Relaxed structures: NbMoNi2Al4

One point defect at a time was put into NbMoNi2Al4: Ni-on-Al antisite (next to 4 Al, 4 Nb and 4 Ni); Mo-on-Al antisite (next to 4 Al, 2 Mo, 2 Nb and 4 Ni); Al-on-Ni antisite. The perfect cell has 32 atoms. Its lattice was held, and the atoms relaxed.

NbMoNi2Al4 (P-4m2), relaxed in r2SCAN+rVV10:
{"group": "P-4m2", "cell": {"a": 3.685, "c": 8.282}, "sites": [["Al", "1b", 0.5, 0.5, 0], ["Al", "1d", 0, 0, 0.5], ["Al", "2g", 0, 0.5, 0.7545], ["Mo", "1a", 0, 0, 0], ["Nb", "1c", 0.5, 0.5, 0.5], ["Ni", "2g", 0, 0.5, 0.2584]]}

A neutral Ni-on-Al antisite (next to 4 Al, 4 Nb and 4 Ni) in NbMoNi2Al4 (P-4m2), 32-atom cell, relaxed in r2SCAN:
{"group": "I-4m2", "cell": {"a": 7.378, "c": 16.615}, "sites": [["Al", "2b", 0, 0, 0.5], ["Al", "4f", 0, 0.5, 0.0003], ["Al", "8h", 0.25, 0.25, 0.75], ["Al", "8i", 0, 0.2413, 0.1275], ["Al", "8i", 0, 0.2502, 0.6263], ["Mo", "2c", 0, 0.5, 0.25], ["Mo", "2d", 0, 0.5, 0.75], ["Mo", "4e", 0, 0, 0.2523], ["Nb", "8g", 0.2473, 0.2473, 0], ["Ni", "2a", 0, 0, 0], ["Ni", "8i", 0, 0.2461, 0.8826], ["Ni", "8i", 0, 0.2552, 0.3818]]}

A neutral Ni-on-Al antisite (next to 4 Al, 4 Nb and 4 Ni) in NbMoNi2Al4 (P-4m2), 32-atom cell, relaxed in PBEsol:
{"group": "I-4m2", "cell": {"a": 7.36, "c": 16.547}, "sites": [["Al", "2b", 0, 0, 0.5], ["Al", "4f", 0, 0.5, 0.001], ["Al", "8h", 0.2499, 0.2501, 0.75], ["Al", "8i", 0, 0.2406, 0.1271], ["Al", "8i", 0, 0.251, 0.6261], ["Mo", "2c", 0, 0.5, 0.25], ["Mo", "2d", 0, 0.5, 0.75], ["Mo", "4e", 0, 0, 0.2525], ["Nb", "8g", 0.2474, 0.2474, 0], ["Ni", "2a", 0, 0, 0], ["Ni", "8i", 0, 0.2462, 0.8824], ["Ni", "8i", 0, 0.2548, 0.3809]]}

A neutral Ni-on-Al antisite (next to 4 Al, 4 Nb and 4 Ni) in NbMoNi2Al4 (P-4m2), 32-atom cell, relaxed in r2SCAN+rVV10:
{"group": "I-4m2", "cell": {"a": 7.369, "c": 16.565}, "sites": [["Al", "2b", 0, 0, 0.5], ["Al", "4f", 0, 0.5, 0.0004], ["Al", "8h", 0.25, 0.25, 0.25], ["Al", "8i", 0, 0.2415, 0.1274], ["Al", "8i", 0, 0.2504, 0.6263], ["Mo", "2c", 0, 0.5, 0.25], ["Mo", "2d", 0, 0.5, 0.75], ["Mo", "4e", 0, 0, 0.2522], ["Nb", "8g", 0.2473, 0.2473, 0], ["Ni", "2a", 0, 0, 0], ["Ni", "8i", 0, 0.246, 0.8825], ["Ni", "8i", 0, 0.2549, 0.3817]]}

A neutral Mo-on-Al antisite (next to 4 Al, 2 Mo, 2 Nb and 4 Ni) in NbMoNi2Al4 (P-4m2), 32-atom cell, relaxed in r2SCAN:
32
Lattice="0 7.3785 0 -7.3785 0 0 3.6892 3.6892 8.3073" pbc="T T T"
Al -1.845 1.842 0.016
Mo -3.684 3.689 0.028
Mo -0.005 3.689 0.028
Al -1.845 5.537 0.016
Mo -7.362 7.378 0.016
Mo -3.705 7.378 0.016
Al -5.534 3.689 2.041
Mo -5.534 7.378 2.017
Ni -3.664 1.857 2.085
Ni -0.025 1.857 2.085
Al -1.845 3.689 2.054
Ni -3.664 5.522 2.085
Ni -0.025 5.522 2.085
Al -1.845 7.378 2.051
Nb -5.534 5.582 4.111
Nb -5.534 9.175 4.111
Nb -1.845 1.878 4.15
Al -3.72 3.689 4.168
Al 0.031 3.689 4.168
Nb -1.845 5.5 4.15
Al -3.659 7.378 4.176
Al -0.03 7.378 4.176
Ni 1.845 3.689 6.182
Ni -1.845 7.378 6.151
Ni -1.845 3.689 6.309
Al -3.71 5.552 6.261
Al 0.02 5.552 6.261
Ni 1.845 7.378 6.252
Al -3.71 9.205 6.261
Al 0.02 9.205 6.261
Al -1.845 5.554 8.266
Al -1.845 9.203 8.266

A neutral Mo-on-Al antisite (next to 4 Al, 2 Mo, 2 Nb and 4 Ni) in NbMoNi2Al4 (P-4m2), 32-atom cell, relaxed in PBEsol:
32
Lattice="0 7.36 0 -7.36 0 0 3.68 3.68 8.2736" pbc="T T T"
Al -1.84 1.841 0.005
Mo -3.68 3.68 0.028
Mo 0 3.68 0.028
Al -1.84 5.519 0.005
Mo -3.688 7.36 0.017
Mo 0.008 7.36 0.017
Al -5.52 3.68 2.042
Al -1.84 3.68 2.043
Mo -5.52 7.36 2.015
Al -1.84 7.36 2.039
Ni -3.663 1.846 2.063
Ni -0.017 1.846 2.063
Ni -3.663 5.514 2.063
Ni -0.017 5.514 2.063
Nb -1.84 1.878 4.125
Nb -1.84 5.483 4.125
Nb -5.52 5.572 4.097
Nb -5.52 9.148 4.097
Al -3.713 3.68 4.152
Al 0.033 3.68 4.152
Al -3.645 7.36 4.15
Al -0.035 7.36 4.15
Ni -1.84 7.36 6.13
Ni 1.84 3.68 6.162
Al -3.69 5.536 6.234
Al 0.01 5.536 6.234
Ni 1.84 7.36 6.236
Al -3.69 9.184 6.234
Al 0.01 9.184 6.234
Ni -1.84 3.68 6.32
Al -1.84 5.534 8.253
Al -1.84 9.186 8.253

A neutral Mo-on-Al antisite (next to 4 Al, 2 Mo, 2 Nb and 4 Ni) in NbMoNi2Al4 (P-4m2), 32-atom cell, relaxed in r2SCAN+rVV10:
32
Lattice="0 7.3692 0 -7.3692 0 0 3.6846 3.6846 8.2823" pbc="T T T"
Al -1.842 1.839 0.017
Mo -3.68 3.685 0.025
Mo -0.005 3.685 0.025
Al -1.842 5.53 0.017
Mo -7.353 7.369 0.016
Mo -3.701 7.369 0.016
Al -5.527 3.685 2.035
Al -1.842 3.685 2.047
Mo -5.527 7.369 2.013
Al -1.842 7.369 2.045
Ni -3.66 1.854 2.077
Ni -0.024 1.854 2.077
Ni -3.66 5.515 2.077
Ni -0.024 5.515 2.077
Nb -1.842 1.875 4.138
Nb -1.842 5.495 4.138
Nb -5.527 5.573 4.1
Nb -5.527 9.165 4.1
Al -3.714 3.685 4.154
Al 0.03 3.685 4.154
Al -3.655 7.369 4.164
Al -0.03 7.369 4.164
Ni -1.842 7.369 6.137
Ni 1.842 3.685 6.169
Al -3.705 5.543 6.242
Al 0.021 5.543 6.242
Ni 1.842 7.369 6.232
Al -3.705 9.196 6.242
Al 0.021 9.196 6.242
Ni -1.842 3.685 6.285
Al -1.842 5.548 8.241
Al -1.842 9.191 8.241

A neutral Al-on-Ni antisite in NbMoNi2Al4 (P-4m2), 32-atom cell, relaxed in r2SCAN:
32
Lattice="0 7.3785 0 -7.3785 0 0 3.6892 3.6892 8.3073" pbc="T T T"
Mo 0 3.683 0.019
Al -5.534 5.534 0.002
Al -1.845 5.534 0.002
Mo 0 7.384 0.019
Al 0 1.845 2.042
Al -5.458 3.716 2.044
Al -1.92 3.716 2.044
Al -5.458 7.351 2.044
Al -1.92 7.351 2.044
Ni -3.689 1.845 2.111
Ni -3.689 5.534 2.148
Ni 0 5.534 2.191
Al -3.689 3.683 4.157
Al 0 3.7 4.223
Nb -1.838 5.534 4.179
Nb 1.838 5.534 4.179
Al -3.689 7.384 4.157
Al 0 7.368 4.223
Nb -1.832 9.223 4.185
Nb 1.832 9.223 4.185
Ni -1.856 3.706 6.163
Ni 1.856 3.706 6.163
Ni -1.856 7.362 6.163
Ni 1.856 7.362 6.163
Al -3.689 5.534 6.269
Al 0 5.534 6.258
Al -3.689 9.223 6.285
Al 0 9.223 6.276
Al -1.817 5.534 8.224
Al 1.817 5.534 8.224
Mo 0 3.682 8.266
Mo 0 7.386 8.266

A neutral Al-on-Ni antisite in NbMoNi2Al4 (P-4m2), 32-atom cell, relaxed in PBEsol:
32
Lattice="0 7.36 0 -7.36 0 0 3.68 3.68 8.2736" pbc="T T T"
Mo 0 0.007 0.015
Mo 0 3.673 0.015
Al 0 1.84 2.035
Al -5.447 3.708 2.038
Al -1.913 3.708 2.038
Al -5.447 7.332 2.038
Al -1.913 7.332 2.038
Ni -3.68 1.84 2.061
Ni -3.68 5.52 2.136
Ni 0 5.52 2.163
Al -3.68 3.677 4.151
Al 0 3.688 4.215
Nb -1.83 5.52 4.15
Nb 1.83 5.52 4.15
Al -3.68 7.363 4.151
Al 0 7.352 4.215
Nb -1.835 9.2 4.159
Nb 1.835 9.2 4.159
Ni -1.848 3.697 6.161
Ni 1.848 3.697 6.161
Al -3.68 5.52 6.237
Al 0 5.52 6.228
Ni -1.848 7.343 6.161
Ni 1.848 7.343 6.161
Al -3.68 9.2 6.249
Al 0 9.2 6.244
Mo 0 3.664 8.237
Al -1.809 5.52 8.191
Al 1.809 5.52 8.191
Mo 0 7.376 8.237
Al -1.844 9.2 8.271
Al 1.844 9.2 8.271

A neutral Al-on-Ni antisite in NbMoNi2Al4 (P-4m2), 32-atom cell, relaxed in r2SCAN+rVV10:
32
Lattice="0 7.3692 0 -7.3692 0 0 3.6846 3.6846 8.2823" pbc="T T T"
Mo 0 3.679 0.017
Al -5.527 5.527 0.002
Al -1.842 5.527 0.002
Mo 0 7.375 0.017
Al 0 1.842 2.036
Al -5.453 3.712 2.038
Al -1.916 3.712 2.038
Al -5.453 7.342 2.038
Al -1.916 7.342 2.038
Ni -3.685 1.842 2.102
Ni -3.685 5.527 2.139
Ni 0 5.527 2.179
Al -3.685 3.679 4.146
Al -3.685 7.374 4.146
Al 0 3.695 4.209
Nb -1.836 5.527 4.166
Nb 1.836 5.527 4.166
Al 0 7.358 4.209
Nb -1.831 9.212 4.172
Nb 1.831 9.212 4.172
Ni -1.853 3.701 6.147
Ni 1.853 3.701 6.147
Ni -1.853 7.353 6.147
Ni 1.853 7.353 6.147
Al -3.685 5.527 6.25
Al 0 5.527 6.239
Al -3.685 9.212 6.265
Al 0 9.212 6.257
Mo 0 3.677 8.241
Al -1.814 5.527 8.2
Al 1.814 5.527 8.2
Mo 0 7.377 8.241
